Crystal record: MgAg2SnS4 (I-4)

The starting structure is that of Cu2ZnSnS4 (I-4), with Cu replaced by Ag and Zn replaced by Mg.

How was it computed?
We optimised the atoms and lattice with plane-wave PBEsol in VASP, keeping the symmetry. We then ran the hybrid HSE06 (VASP) and r2SCAN (GPAW) on the result. For comparison we relaxed it with the machine-learned potential PET-OMAD-S.

Computing times, on virtual CPUs of a shared server
Method | k-points | One run
PBEsol (VASP) | 6×6×6 | not given
r2SCAN (GPAW) | 6×6×6 | 10 min on 8 CPUs
HSE06 (VASP) | 3×3×3 | not given
PET-OMAD-S | n/a | under 1 s on 1 CPU
One run is the wall time to compute the 8-atom cell from scratch, at fixed geometry with those k-points, plus any analysis of its bands, orbitals and charges, which differs between methods.

The formation energy's elemental references include the S8 molecule.

What does the calculation predict?
Property | Method and value
Band gap (eV) | PBEsol gives 0.69, HSE06 gives 1.85, r2SCAN gives 1.15
Formation energy (eV/atom) | PBEsol gives −0.549, PET-OMAD-S gives −0.551
Volume per atom (Å³) | PBEsol gives 23.19, PET-OMAD-S gives 23.21
Bulk modulus (GPa) | PET-OMAD-S gives 57
Harmonic-mean electron mass (m_e) | PBEsol gives 0.139
Harmonic-mean hole mass (m_e) | PBEsol gives 0.36

In PBEsol the gap is direct; the valence edge is mainly S p and Ag d.

What is known of its stability?
At 0 K, PET-OMAD-S finds no imaginary vibration in a supercell of 64 atoms.

Where are the atoms?
The crystal is tetragonal (I-4). Its primitive cell in POSCAR format:
MgAg2SnS4
1.0
-2.8703 -2.8703 5.6307
2.8703 2.8703 5.6307
-2.8703 2.8703 -5.6307
Mg S Ag Sn
1 4 2 1
Direct
0.25 0.75 0.5
0.8716 0.3859 0.0081
0.3778 0.8635 0.9919
0.1365 0.1284 0.5143
0.6141 0.6222 0.4857
0 0 0
0.75 0.25 0.5
0.5 0.5 0

Mg has 4 S at 2.45 Å; Ag has 4 S at 2.50 to 2.52 Å; Sn has 4 S at 2.42 Å.